Relaxed structures: CuTi2S4

In CuTi2S4, one Ti atom in 8 was replaced by Zr, Sn or Pt. All runs used one cell of 28 atoms, in which the atoms and the lattice relaxed.

CuTi2S4 (I41/amd), relaxed in PBEsol (VASP):
{"group": "I4_1/amd", "origin": 2, "cell": {"a": 6.978, "c": 9.887}, "sites": [["Cu", "4b", 0, 0.25, 0.375], ["S", "16h", 0, 0.0081, 0.7546], ["Ti", "8c", 0, 0, 0]]}

Zr substituting for Ti in CuTi2S4 (I41/amd), 1 in 8, relaxed in PBEsol (VASP):
{"group": "P2/m", "cell": {"a": 7.045, "b": 6.994, "c": 9.935, "beta": 90.56}, "sites": [["Cu", "2m", 0.2521, 0, 0.8744], ["Cu", "2n", 0.2458, 0.5, 0.6277], ["S", "2m", 0.016, 0, 0.2444], ["S", "2m", 0.4932, 0, 0.2544], ["S", "2n", 0.0113, 0.5, 0.2448], ["S", "2n", 0.4956, 0.5, 0.2435], ["S", "4o", 0.2506, 0.2596, 0.0023], ["S", "4o", 0.2604, 0.2489, 0.4917], ["Ti", "1b", 0, 0.5, 0], ["Ti", "1e", 0.5, 0.5, 0], ["Ti", "1g", 0.5, 0, 0.5], ["Ti", "4o", 0.2544, 0.2533, 0.2449], ["Zr", "1c", 0, 0, 0.5]]}

Sn substituting for Ti in CuTi2S4 (I41/amd), 1 in 8, relaxed in PBEsol (VASP):
{"group": "P2/m", "cell": {"a": 7.139, "b": 6.94, "c": 9.948, "beta": 91.88}, "sites": [["Cu", "2m", 0.2431, 0, 0.8673], ["Cu", "2n", 0.2298, 0.5, 0.6259], ["S", "2m", 0.0319, 0, 0.2406], ["S", "2m", 0.4983, 0, 0.7457], ["S", "2n", 0.0201, 0.5, 0.2444], ["S", "2n", 0.4936, 0.5, 0.7568], ["S", "4o", 0.2507, 0.2601, 0.9988], ["S", "4o", 0.2662, 0.2508, 0.4866], ["Sn", "1c", 0, 0, 0.5], ["Ti", "1b", 0, 0.5, 0], ["Ti", "1e", 0.5, 0.5, 0], ["Ti", "1g", 0.5, 0, 0.5], ["Ti", "4o", 0.2661, 0.2546, 0.2407]]}

Pt substituting for Ti in CuTi2S4 (I41/amd), 1 in 8, relaxed in PBEsol (VASP):
{"group": "P2/m", "cell": {"a": 7.023, "b": 6.921, "c": 9.897, "beta": 91.19}, "sites": [["Cu", "2m", 0.2362, 0, 0.8619], ["Cu", "2n", 0.2291, 0.5, 0.6178], ["Pt", "1c", 0, 0, 0.5], ["S", "2m", 0.028, 0, 0.2598], ["S", "2m", 0.4998, 0, 0.7453], ["S", "2n", 0.0172, 0.5, 0.2444], ["S", "2n", 0.493, 0.5, 0.7514], ["S", "4o", 0.2469, 0.2379, 0.4884], ["S", "4o", 0.2488, 0.2559, 0.9976], ["Ti", "1b", 0, 0.5, 0], ["Ti", "1e", 0.5, 0.5, 0], ["Ti", "1g", 0.5, 0, 0.5], ["Ti", "4o", 0.2649, 0.2581, 0.2368]]}
